Relaxed structures: Au2Cu8Ge

The outermost plane of Au on both faces of a (100) film of Au2Cu8Ge was replaced by Ag, Pt or Hg. The film has 22 atoms in its cell. They relaxed, at the in-plane lattice that an earlier step gave it.

A (100) film of Au2Cu8Ge, about 13 Å thick (on the ordered crystal's own axes), relaxed in PBEsol:
22
Lattice="4.5073 0 0 0 5.1965 0 0 0 23.4862" pbc="T T F"
Au 2.103 0 6.466
Cu 4.332 1.308 6.623
Cu 2.102 2.598 6.567
Cu 4.332 3.888 6.623
Cu 1.358 1.322 8.588
Ge 3.603 2.598 8.641
Cu 1.358 3.874 8.588
Au 0.507 0 10.63
Cu 2.777 1.311 10.651
Cu 0.569 2.598 10.689
Cu 2.777 3.886 10.651
Cu 3.475 0 12.797
Cu 1.267 1.288 12.835
Cu 1.267 3.909 12.835
Au 3.538 2.598 12.856
Ge 0.441 0 14.845
Cu 2.687 1.276 14.899
Cu 2.687 3.921 14.899
Cu 1.942 0 16.919
Cu 4.22 1.29 16.863
Cu 4.22 3.906 16.863
Au 1.942 2.598 17.021

A (100) film of Au2Cu8Ge, about 13 Å thick (on the ordered crystal's own axes), relaxed in r2SCAN:
22
Lattice="4.5073 0 0 0 5.1965 0 0 0 23.4862" pbc="T T F"
Au 2.079 0 6.396
Cu 2.088 2.598 6.522
Cu 4.314 1.311 6.586
Cu 4.314 3.886 6.586
Cu 1.358 1.325 8.556
Ge 3.605 2.598 8.613
Cu 1.358 3.871 8.556
Au 0.523 0 10.623
Cu 2.786 1.313 10.633
Cu 2.786 3.883 10.633
Cu 0.57 2.598 10.683
Cu 3.475 0 12.804
Cu 1.258 1.285 12.853
Au 3.521 2.598 12.863
Cu 1.258 3.911 12.853
Ge 0.439 0 14.874
Cu 2.686 1.273 14.93
Cu 2.686 3.924 14.93
Cu 4.237 1.287 16.9
Cu 4.237 3.909 16.9
Cu 1.956 0 16.965
Au 1.965 2.598 17.09

A (100) film of Au2Cu8Ge, about 13 Å thick (on the ordered crystal's own axes), with Ag for the outermost Au, relaxed in PBEsol:
22
Lattice="4.5073 0 0 0 5.1965 0 0 0 23.5589" pbc="T T F"
Ag 2.073 0 6.415
Cu 2.083 2.598 6.634
Cu 4.31 1.313 6.688
Cu 4.31 3.884 6.688
Cu 1.356 1.303 8.614
Cu 1.356 3.894 8.614
Ge 3.584 2.598 8.686
Au 0.505 0 10.67
Cu 2.774 1.308 10.687
Cu 0.568 2.598 10.72
Cu 2.774 3.888 10.687
Cu 3.477 0 12.839
Cu 1.271 1.29 12.872
Au 3.54 2.598 12.889
Cu 1.271 3.907 12.872
Ge 0.46 0 14.873
Cu 2.688 1.295 14.945
Cu 2.688 3.901 14.945
Cu 1.962 0 16.925
Cu 4.242 1.285 16.871
Cu 4.242 3.911 16.871
Ag 1.972 2.598 17.144

A (100) film of Au2Cu8Ge, about 13 Å thick (on the ordered crystal's own axes), with Ag for the outermost Au, relaxed in r2SCAN:
22
Lattice="4.5073 0 0 0 5.1965 0 0 0 23.5589" pbc="T T F"
Ag 2.055 0 6.329
Cu 2.074 2.598 6.592
Cu 4.298 1.314 6.651
Cu 4.298 3.883 6.651
Cu 1.356 1.303 8.581
Cu 1.356 3.893 8.581
Ge 3.584 2.598 8.657
Au 0.519 0 10.662
Cu 2.781 1.311 10.669
Cu 0.566 2.598 10.712
Cu 2.781 3.885 10.669
Cu 3.479 0 12.847
Cu 1.264 1.287 12.89
Au 3.525 2.598 12.897
Cu 1.264 3.91 12.89
Ge 0.46 0 14.902
Cu 2.689 1.295 14.978
Cu 2.689 3.901 14.978
Cu 4.254 1.285 16.908
Cu 4.254 3.912 16.908
Cu 1.971 0 16.967
Ag 1.989 2.598 17.23

A (100) film of Au2Cu8Ge, about 13 Å thick (on the ordered crystal's own axes), with Pt for the outermost Au, relaxed in PBEsol:
22
Lattice="4.5073 0 0 0 5.1965 0 0 0 23.5589" pbc="T T F"
Pt 2.074 0 6.614
Cu 4.318 1.274 6.647
Cu 2.082 2.598 6.587
Cu 4.318 3.922 6.647
Cu 1.349 1.312 8.625
Ge 3.599 2.598 8.644
Cu 1.349 3.884 8.625
Au 0.495 0 10.686
Cu 2.768 1.31 10.688
Cu 0.571 2.598 10.698
Cu 2.768 3.886 10.688
Cu 3.474 0 12.861
Cu 1.276 1.288 12.871
Au 3.55 2.598 12.873
Cu 1.276 3.909 12.871
Ge 0.445 0 14.915
Cu 2.695 1.286 14.934
Cu 2.695 3.911 14.934
Cu 4.234 1.324 16.912
Pt 1.97 2.598 16.945
Cu 4.234 3.872 16.912
Cu 1.962 0 16.972

A (100) film of Au2Cu8Ge, about 13 Å thick (on the ordered crystal's own axes), with Pt for the outermost Au, relaxed in r2SCAN:
22
Lattice="4.5073 0 0 0 5.1965 0 0 0 23.5589" pbc="T T F"
Cu 2.071 2.598 6.543
Pt 2.05 0 6.558
Cu 4.301 1.28 6.614
Cu 4.301 3.917 6.614
Cu 1.357 1.314 8.594
Ge 3.606 2.598 8.62
Cu 1.357 3.882 8.594
Au 0.507 0 10.678
Cu 2.776 1.313 10.673
Cu 0.571 2.598 10.686
Cu 2.776 3.883 10.673
Cu 3.473 0 12.873
Cu 1.269 1.285 12.885
Au 3.537 2.598 12.881
Cu 1.269 3.912 12.885
Ge 0.438 0 14.939
Cu 2.687 1.284 14.964
Cu 2.687 3.912 14.964
Cu 4.251 1.318 16.945
Cu 4.251 3.878 16.945
Cu 1.974 0 17.016
Pt 1.994 2.598 17.001

A (100) film of Au2Cu8Ge, about 13 Å thick (on the ordered crystal's own axes), with Hg for the outermost Au, relaxed in PBEsol:
22
Lattice="4.5073 0 0 0 5.1965 0 0 0 23.5589" pbc="T T F"
Hg 2.17 0 6.288
Cu 4.39 1.33 6.636
Cu 2.151 2.598 6.623
Cu 4.39 3.866 6.636
Cu 1.35 1.315 8.622
Cu 1.35 3.882 8.622
Ge 3.601 2.598 8.671
Au 0.524 0 10.676
Cu 2.784 1.312 10.674
Cu 0.57 2.598 10.738
Cu 2.784 3.884 10.674
Cu 3.474 0 12.821
Cu 1.26 1.286 12.885
Au 3.521 2.598 12.883
Cu 1.26 3.91 12.885
Ge 0.444 0 14.888
Cu 2.694 1.283 14.937
Cu 2.694 3.913 14.937
Cu 1.894 0 16.936
Cu 4.161 1.268 16.923
Cu 4.161 3.928 16.923
Hg 1.874 2.598 17.271

A (100) film of Au2Cu8Ge, about 13 Å thick (on the ordered crystal's own axes), with Hg for the outermost Au, relaxed in r2SCAN:
22
Lattice="4.5073 0 0 0 5.1965 0 0 0 23.5589" pbc="T T F"
Hg 2.164 0 6.174
Cu 4.39 1.329 6.592
Cu 2.151 2.598 6.583
Cu 4.39 3.868 6.592
Cu 1.345 1.315 8.592
Ge 3.597 2.598 8.634
Cu 1.345 3.881 8.592
Au 0.542 0 10.673
Cu 2.795 1.315 10.651
Cu 0.57 2.598 10.731
Cu 2.795 3.881 10.651
Cu 3.475 0 12.828
Cu 1.249 1.283 12.908
Au 3.502 2.598 12.886
Cu 1.249 3.913 12.908
Ge 0.448 0 14.925
Cu 2.7 1.283 14.967
Cu 2.7 3.913 14.967
Cu 1.894 0 16.976
Cu 4.162 1.27 16.967
Cu 4.162 3.927 16.967
Hg 1.88 2.598 17.385
